Relaxed structures: MgGa2SiN4

In MgGa2SiN4, every Ga atom was replaced by B, Sc, Y or In. Each began in the structure of MgGa2SiN4, and the atoms and the lattice relaxed within its symmetry.

MgGa2SiN4 (I-42m), relaxed in r2SCAN+D3(BJ)-ATM (our DFT code):
{"group": "I-42m", "cell": {"a": 4.529, "c": 8.483}, "sites": [["Ga", "4d", 0, 0.5, 0.25], ["Mg", "2a", 0, 0, 0], ["N", "8i", 0.2213, 0.2213, 0.6207], ["Si", "2b", 0, 0, 0.5]]}

MgGa2SiN4 (I-42m), relaxed in LDA (CP2K):
{"group": "I-42m", "cell": {"a": 4.524, "c": 8.455}, "sites": [["Ga", "4d", 0, 0.5, 0.25], ["Mg", "2a", 0, 0, 0], ["N", "8i", 0.2205, 0.2205, 0.6209], ["Si", "2b", 0, 0, 0.5]]}

MgB2SiN4 (I-42m), relaxed in r2SCAN+D3(BJ)-ATM (our DFT code):
{"group": "I-42m", "cell": {"a": 3.993, "c": 8.037}, "sites": [["B", "4d", 0, 0.5, 0.25], ["Mg", "2a", 0, 0, 0], ["N", "8i", 0.2286, 0.2286, 0.6445], ["Si", "2b", 0, 0, 0.5]]}

MgB2SiN4 (I-42m), relaxed in LDA (CP2K):
{"group": "I-42m", "cell": {"a": 3.978, "c": 8.004}, "sites": [["B", "4d", 0, 0.5, 0.25], ["Mg", "2a", 0, 0, 0], ["N", "8i", 0.2276, 0.2276, 0.6453], ["Si", "2b", 0, 0, 0.5]]}

MgSc2SiN4 (I-42m), relaxed in r2SCAN+D3(BJ)-ATM (our DFT code):
{"group": "I-42m", "cell": {"a": 4.729, "c": 8.924}, "sites": [["Mg", "2a", 0, 0, 0], ["N", "8i", 0.2167, 0.2167, 0.6135], ["Sc", "4d", 0, 0.5, 0.25], ["Si", "2b", 0, 0, 0.5]]}

MgSc2SiN4 (I-42m), relaxed in LDA (CP2K):
{"group": "I-42m", "cell": {"a": 4.7, "c": 8.876}, "sites": [["Mg", "2a", 0, 0, 0], ["N", "8i", 0.2155, 0.2155, 0.6151], ["Sc", "4d", 0, 0.5, 0.25], ["Si", "2b", 0, 0, 0.5]]}

MgY2SiN4 (I-42m), relaxed in r2SCAN+D3(BJ)-ATM (our DFT code):
{"group": "I-42m", "cell": {"a": 4.996, "c": 9.115}, "sites": [["Mg", "2a", 0, 0, 0], ["N", "8i", 0.2139, 0.2139, 0.6036], ["Si", "2b", 0, 0, 0.5], ["Y", "4d", 0, 0.5, 0.25]]}

MgY2SiN4 (I-42m), relaxed in LDA (CP2K):
{"group": "I-42m", "cell": {"a": 4.954, "c": 9.087}, "sites": [["Mg", "2a", 0, 0, 0], ["N", "8i", 0.2125, 0.2125, 0.6057], ["Si", "2b", 0, 0, 0.5], ["Y", "4d", 0, 0.5, 0.25]]}

MgIn2SiN4 (I-42m), relaxed in r2SCAN+D3(BJ)-ATM (our DFT code):
{"group": "I-42m", "cell": {"a": 4.776, "c": 9.012}, "sites": [["In", "4d", 0, 0.5, 0.25], ["Mg", "2a", 0, 0, 0], ["N", "8i", 0.2189, 0.2189, 0.6062], ["Si", "2b", 0, 0, 0.5]]}

MgIn2SiN4 (I-42m), relaxed in LDA (CP2K):
{"group": "I-42m", "cell": {"a": 4.766, "c": 8.968}, "sites": [["In", "4d", 0, 0.5, 0.25], ["Mg", "2a", 0, 0, 0], ["N", "8i", 0.2182, 0.2182, 0.6066], ["Si", "2b", 0, 0, 0.5]]}

MgSc2SiN4 (I-42m), held on the lattice of MgGa2SiN4, relaxed in r2SCAN+D3(BJ)-ATM (our DFT code):
{"group": "I-42m", "cell": {"a": 4.529, "c": 8.483}, "sites": [["Mg", "2a", 0, 0, 0], ["N", "8i", 0.2225, 0.2225, 0.6113], ["Sc", "4d", 0, 0.5, 0.25], ["Si", "2b", 0, 0, 0.5]]}

MgSc2SiN4 (I-42m), held on the lattice of MgGa2SiN4, relaxed in LDA (CP2K):
{"group": "I-42m", "cell": {"a": 4.524, "c": 8.455}, "sites": [["Mg", "2a", 0, 0, 0], ["N", "8i", 0.2209, 0.2209, 0.6129], ["Sc", "4d", 0, 0.5, 0.25], ["Si", "2b", 0, 0, 0.5]]}
